Monoclinic Be3ZnSeTe3 from first principles

This crystal was built from Hg3ZnSeTe3 (Pm; itself made from HgTe by substitution) by replacing Hg by Be.

r2SCAN: meta-GGA DFT, gave the structure
HSE06: hybrid DFT, relaxed for itself
PBEsol: plane-wave DFT, relaxed for itself

Computing times, on virtual CPUs of a shared AMD EPYC server
Method | k-points | One run
r2SCAN | 4×6×4 | 68 s on 1 CPU
PBEsol | 4×6×4 | 59 s on 1 CPU
HSE03 | 4×6×4 | 1.7 min on 2 CPUs
HSE06 | 4×6×4 | 1.8 min on 2 CPUs
One run is the wall time to compute the 8-atom cell from scratch, at fixed geometry with those k-points, plus any analysis of its bands, orbitals and charges, which differs between methods.

Spin-orbit coupling is left out of the properties listed below, though the crystal holds Te.

The crystal is monoclinic (Pm). Its primitive cell in JSON:
{"lattice_angstrom": [[6.9345, 0.0, -0.0038], [0.0, 3.9985, 0.0], [-2.3151, 0.0, 6.5513]], "species": ["Zn", "Se", "Te", "Te", "Te", "Be", "Be", "Be"], "fractional": [[0.9948, 0.5, 0.4818], [0.8685, 0.5, 0.1078], [0.3894, 0.5, 0.6314], [0.3761, 0.0, 0.1268], [0.8652, 0.0, 0.6365], [0.9891, 0.0, 0.0084], [0.5169, 0.5, 0.007], [0.5, 0.0, 0.5003]]}

At 0 K, r2SCAN finds no imaginary vibration at the zone centre.

Band gap (eV): r2SCAN gives 1.95, HSE06 gives 2.29, PBEsol gives 1.43
Formation energy (eV/atom): r2SCAN gives −0.545, HSE06 gives −0.570, PBEsol gives −0.417
Volume per atom (Å³): r2SCAN gives 22.70, HSE06 gives 22.57, PBEsol gives 22.13
Harmonic-mean electron mass (m_e): r2SCAN gives 0.299, HSE06 gives 0.302
Harmonic-mean hole mass (m_e): r2SCAN gives 0.30, HSE06 gives 0.30

In r2SCAN the gap is direct; the valence edge is mainly Te p.